Relaxed structures: HgGeSb2

The amount of B in HgGeSb2 was varied, by putting it in place of one Ge atom in cells of 32 and 16 atoms. In each cell the atoms and the lattice relaxed.

HgGeSb2 (I-42d), relaxed in BEEF-vdW (VASP):
{"group": "I-42d", "cell": {"a": 6.548, "c": 12.619}, "sites": [["Ge", "4b", 0, 0, 0.5], ["Hg", "4a", 0, 0, 0], ["Sb", "8d", 0.2298, 0.75, 0.625]]}

HgGeSb2 (I-42d), relaxed in HSE06 (our DFT code):
{"group": "I-42d", "cell": {"a": 6.394, "c": 12.287}, "sites": [["Ge", "4b", 0, 0, 0.5], ["Hg", "4a", 0, 0, 0], ["Sb", "8d", 0.2308, 0.75, 0.625]]}

HgGeSb2 (I-42d), relaxed in optB88-vdW (CP2K):
{"group": "I-42d", "cell": {"a": 6.538, "c": 12.624}, "sites": [["Ge", "4b", 0, 0, 0.5], ["Hg", "4a", 0, 0, 0], ["Sb", "8d", 0.2317, 0.75, 0.625]]}

B substituting for Ge in HgGeSb2 (I-42d), 12.5% B, relaxed in r2SCAN (our DFT code):
{"group": "I-4", "cell": {"a": 8.945, "c": 24.435}, "sites": [["B", "2d", 0, 0.5, 0.75], ["Ge", "2a", 0, 0, 0], ["Ge", "2b", 0, 0, 0.5], ["Ge", "2c", 0, 0.5, 0.25], ["Ge", "8g", 0.242, 0.7442, 0.8717], ["Hg", "4e", 0, 0, 0.2474], ["Hg", "4f", 0, 0.5, 0.0048], ["Hg", "8g", 0.2386, 0.253, 0.872], ["Sb", "8g", 0.0077, 0.7163, 0.8035], ["Sb", "8g", 0.0077, 0.7425, 0.3129], ["Sb", "8g", 0.0079, 0.2447, 0.5619], ["Sb", "8g", 0.0101, 0.2365, 0.0662]]}

B substituting for Ge in HgGeSb2 (I-42d), 12.5% B, relaxed in PBEsol (our DFT code):
{"group": "I-4", "cell": {"a": 8.88, "c": 24.362}, "sites": [["B", "2d", 0, 0.5, 0.75], ["Ge", "2a", 0, 0, 0], ["Ge", "2b", 0, 0, 0.5], ["Ge", "2c", 0, 0.5, 0.25], ["Ge", "8g", 0.2413, 0.744, 0.8714], ["Hg", "4e", 0, 0, 0.2475], ["Hg", "4f", 0, 0.5, 0.005], ["Hg", "8g", 0.2385, 0.2531, 0.8722], ["Sb", "8g", 0.0063, 0.7164, 0.8031], ["Sb", "8g", 0.0065, 0.7436, 0.313], ["Sb", "8g", 0.0072, 0.246, 0.5618], ["Sb", "8g", 0.0094, 0.2372, 0.0664]]}

B substituting for Ge in HgGeSb2 (I-42d), 12.5% B, relaxed in BEEF-vdW (VASP):
{"group": "I-4", "cell": {"a": 9.186, "c": 24.785}, "sites": [["B", "2d", 0, 0.5, 0.75], ["Ge", "2a", 0, 0, 0], ["Ge", "2b", 0, 0, 0.5], ["Ge", "2c", 0, 0.5, 0.25], ["Ge", "8g", 0.2418, 0.744, 0.8709], ["Hg", "4e", 0, 0, 0.2487], ["Hg", "4f", 0, 0.5, 0.005], ["Hg", "8g", 0.2358, 0.2533, 0.8725], ["Sb", "8g", 0.0074, 0.7404, 0.3134], ["Sb", "8g", 0.0085, 0.7137, 0.8024], ["Sb", "8g", 0.01, 0.2435, 0.5619], ["Sb", "8g", 0.0121, 0.235, 0.0664]]}

B substituting for Ge in HgGeSb2 (I-42d), 12.5% B, relaxed in HSE06 (our DFT code):
{"group": "I-4", "cell": {"a": 8.917, "c": 24.474}, "sites": [["B", "2d", 0, 0.5, 0.75], ["Ge", "2a", 0, 0, 0], ["Ge", "2b", 0, 0, 0.5], ["Ge", "2c", 0, 0.5, 0.25], ["Ge", "8g", 0.242, 0.744, 0.8716], ["Hg", "4e", 0, 0, 0.2476], ["Hg", "4f", 0, 0.5, 0.0048], ["Hg", "8g", 0.2381, 0.2526, 0.872], ["Sb", "8g", 0.0075, 0.7423, 0.313], ["Sb", "8g", 0.0078, 0.2445, 0.562], ["Sb", "8g", 0.0079, 0.7163, 0.8033], ["Sb", "8g", 0.0106, 0.2365, 0.066]]}

B substituting for Ge in HgGeSb2 (I-42d), 12.5% B, relaxed in optB88-vdW (CP2K):
{"group": "I-4", "cell": {"a": 9.17, "c": 24.816}, "sites": [["B", "2d", 0, 0.5, 0.75], ["Ge", "2a", 0, 0, 0], ["Ge", "2b", 0, 0, 0.5], ["Ge", "2c", 0, 0.5, 0.25], ["Ge", "8g", 0.2418, 0.7435, 0.8711], ["Hg", "4e", 0, 0, 0.248], ["Hg", "4f", 0, 0.5, 0.005], ["Hg", "8g", 0.2363, 0.2528, 0.8724], ["Sb", "8g", 0.0066, 0.7418, 0.3132], ["Sb", "8g", 0.0077, 0.7146, 0.8026], ["Sb", "8g", 0.0086, 0.2445, 0.5618], ["Sb", "8g", 0.0113, 0.2359, 0.0664]]}

B substituting for Ge in HgGeSb2 (I-42d), 25% B, relaxed in r2SCAN (our DFT code):
16
Lattice="-3.143 3.1403 6.0192 3.143 -3.1403 6.0192 6.267 6.2615 0" pbc="T T T"
Ge 3.129 6.266 3.037
Hg -0.005 3.136 3.078
Sb 1.741 1.309 4.318
Sb 4.714 4.805 4.575
Ge 0.064 0.088 6.022
Hg -2.995 3.133 6.011
Hg 2.986 3.138 6.011
Ge -0.074 6.183 6.022
Sb 4.789 1.582 7.506
Sb 7.755 4.67 7.506
Sb -1.289 1.728 7.678
Sb 1.28 4.543 7.678
B -0.005 3.136 9.018
Hg 3.129 6.266 8.953
Sb 1.393 1.821 10.337
Sb 4.687 4.588 10.594

B substituting for Ge in HgGeSb2 (I-42d), 25% B, relaxed in PBEsol (our DFT code):
16
Lattice="-3.1212 3.1173 5.9984 3.1212 -3.1173 5.9984 6.2193 6.2115 0" pbc="T T T"
Ge 3.104 6.217 3.027
Hg -0.006 3.112 3.063
Sb 1.731 1.305 4.294
Sb 4.678 4.752 4.563
Ge 0.063 0.094 6.002
Hg -2.969 3.11 5.99
Hg 2.957 3.113 5.99
Ge -0.075 6.129 6.002
Sb 4.74 1.57 7.473
Sb 7.71 4.63 7.473
Sb -1.287 1.72 7.662
Sb 1.276 4.503 7.662
Hg 3.104 6.217 8.927
B -0.006 3.112 8.99
Sb 1.379 1.8 10.292
Sb 4.651 4.565 10.561

B substituting for Ge in HgGeSb2 (I-42d), 25% B, relaxed in BEEF-vdW (VASP):
16
Lattice="-3.2289 3.2235 6.1056 3.2289 -3.2235 6.1056 6.4301 6.4193 0" pbc="T T T"
Hg -0.007 3.217 3.089
Ge 3.208 6.426 3.098
Sb 1.802 1.318 4.356
Sb 4.84 4.945 4.656
Ge 0.079 0.1 6.112
Hg -3.052 3.209 6.094
Hg 3.038 3.224 6.094
Ge -0.093 6.333 6.112
Sb 4.934 1.636 7.607
Sb 7.94 4.77 7.607
Sb -1.295 1.781 7.805
Sb 1.281 4.652 7.805
B -0.007 3.217 9.144
Hg 3.208 6.426 9.098
Sb 1.413 1.892 10.462
Sb 4.805 4.684 10.762

B substituting for Ge in HgGeSb2 (I-42d), 25% B, relaxed in HSE06 (our DFT code):
16
Lattice="-3.1257 3.1204 6.0119 3.1257 -3.1204 6.0119 6.2324 6.2218 0" pbc="T T T"
Ge 3.111 6.227 3.04
Hg -0.005 3.116 3.076
Sb 1.737 1.308 4.32
Sb 4.697 4.784 4.56
Ge 0.071 0.092 6.017
Hg -2.995 3.105 6.005
Hg 2.986 3.127 6.005
Ge -0.08 6.14 6.017
Sb 4.765 1.57 7.497
Sb 7.709 4.643 7.497
Sb -1.281 1.719 7.666
Sb 1.272 4.512 7.666
Hg 3.111 6.227 8.939
B -0.005 3.116 9.005
Sb 1.379 1.802 10.332
Sb 4.652 4.549 10.571

B substituting for Ge in HgGeSb2 (I-42d), 25% B, relaxed in optB88-vdW (CP2K):
16
Lattice="-3.2213 3.2163 6.1188 3.2213 -3.2163 6.1188 6.4179 6.408 0" pbc="T T T"
Hg -0.006 3.21 3.124
Ge 3.203 6.414 3.106
Sb 1.798 1.323 4.372
Sb 4.834 4.918 4.661
Ge 0.08 0.092 6.125
Hg -3.05 3.202 6.105
Hg 3.038 3.218 6.105
Ge -0.092 6.329 6.125
Sb 4.906 1.632 7.632
Sb 7.942 4.764 7.632
Sb -1.302 1.776 7.814
Sb 1.29 4.644 7.814
Hg 3.203 6.414 9.093
B -0.006 3.21 9.16
Sb 1.411 1.881 10.491
Sb 4.793 4.694 10.779
